Orthorhombic V2W2CN3 from first principles

The starting structure is that of WN (P-6m2), with 1/4 of the N replaced by C and 1/2 of the W replaced by V in one ordered arrangement.

Method
PBEsol: plane-wave DFT (Quantum ESPRESSO), gave the structure
MACE-MPA-0: machine-learned potential, relaxed for itself
optB88-vdW: plane-wave DFT (VASP), relaxed for itself

Computing times, on virtual CPUs of a shared server
Method | k-points | One run
PBEsol (Quantum ESPRESSO) | 12×13×4 | 2.3 min on 8 CPUs
optB88-vdW (VASP) | 12×13×4 | not given
r2SCAN (VASP) | 12×13×4 | not given
MACE-MPA-0 | n/a | under 1 s on 1 CPU
One run is the wall time to compute the 8-atom cell from scratch, at fixed geometry with those k-points, plus any analysis of its bands, orbitals and charges, which differs between methods.

The density of states is a broadened average over interpolated bands, and can be 20% or more from the value at the Fermi level itself. The formation energy's elemental references include diamond-cubic C.

Structure
data_V2W2CN3
_symmetry_space_group_name_H-M 'Pmm2'
_symmetry_Int_Tables_number 25
_cell_length_a 2.75
_cell_length_b 2.819
_cell_length_c 9.669
_cell_angle_alpha 90
_cell_angle_beta 90
_cell_angle_gamma 90
loop_
_atom_site_label
_atom_site_fract_x
_atom_site_fract_y
_atom_site_fract_z
C1 0 0 0.5861
N1 0 0 0.0808
N2 0 0.5 0.3407
N3 0 0.5 0.828
V1 0.5 0.5 0.5055
V2 0.5 0 0.7465
W1 0.5 0.5 0.9921
W2 0.5 0 0.2536

Properties
Property | Method and value
Formation energy (eV/atom) | PBEsol gives −0.668, MACE-MPA-0 gives −0.427, optB88-vdW gives −0.645
Volume per atom (Å³) | PBEsol gives 9.37, MACE-MPA-0 gives 9.53, optB88-vdW gives 9.67
Bulk modulus (GPa) | MACE-MPA-0 gives 404
Density of states at E_F (states/eV per atom) | PBEsol gives 0.29, optB88-vdW gives 0.31

It has no band gap in PBEsol, and the states at the Fermi level are mainly W d and V d.

Stability
At 0 K, MACE-MPA-0 finds no imaginary vibration in a supercell of 32 atoms.